Relaxed structures: MgZnF4

One point defect at a time was put into MgZnF4: Mg vacancy; Zn-on-Mg antisite; Mg-on-Zn antisite. The perfect cell has 24 atoms. Its lattice was held, and the atoms relaxed.

A neutral Mg vacancy in MgZnF4 (Cmmm), 24-atom cell, spin-polarized, relaxed in LDA (VASP):
{"group": "Immm", "cell": {"a": 6.485, "b": 6.516, "c": 12.221}, "sites": [["F", "4g", 0, 0.1991, 0], ["F", "4h", 0, 0.1894, 0.5], ["F", "8l", 0, 0.1972, 0.2547], ["F", "8m", 0.1904, 0.5, 0.1271], ["F", "8m", 0.2127, 0.5, 0.3673], ["Mg", "2d", 0, 0.5, 0], ["Mg", "4j", 0, 0.5, 0.2567], ["Zn", "4i", 0, 0, 0.1259], ["Zn", "4i", 0, 0, 0.3777]]}

A neutral Zn-on-Mg antisite in MgZnF4 (Cmmm), 24-atom cell, relaxed in LDA (VASP):
{"group": "C2/m", "cell": {"a": 9.193, "b": 12.221, "c": 6.485, "beta": 134.86}, "sites": [["F", "4i", 0.1975, 0.5, 0.7037], ["F", "4i", 0.2008, 0, 0.7065], ["F", "8j", 0.0052, 0.3755, 0.1983], ["F", "8j", 0.0059, 0.1284, 0.2011], ["F", "8j", 0.2013, 0.2498, 0.7071], ["Mg", "2b", 0, 0.5, 0], ["Mg", "4g", 0, 0.2513, 0], ["Zn", "2a", 0, 0, 0], ["Zn", "4h", 0, 0.1248, 0.5], ["Zn", "4h", 0, 0.3738, 0.5]]}

A neutral Mg-on-Zn antisite in MgZnF4 (Cmmm), 24-atom cell, relaxed in LDA (VASP):
{"group": "Immm", "cell": {"a": 6.485, "b": 6.516, "c": 12.221}, "sites": [["F", "4e", 0.1964, 0.5, 0.5], ["F", "4f", 0.1933, 0.5, 0], ["F", "8l", 0, 0.199, 0.1217], ["F", "8l", 0, 0.2007, 0.3745], ["F", "8m", 0.1929, 0.5, 0.2503], ["Mg", "2a", 0, 0, 0], ["Mg", "4j", 0, 0.5, 0.1251], ["Mg", "4j", 0, 0.5, 0.376], ["Zn", "2c", 0, 0, 0.5], ["Zn", "4i", 0, 0, 0.2487]]}
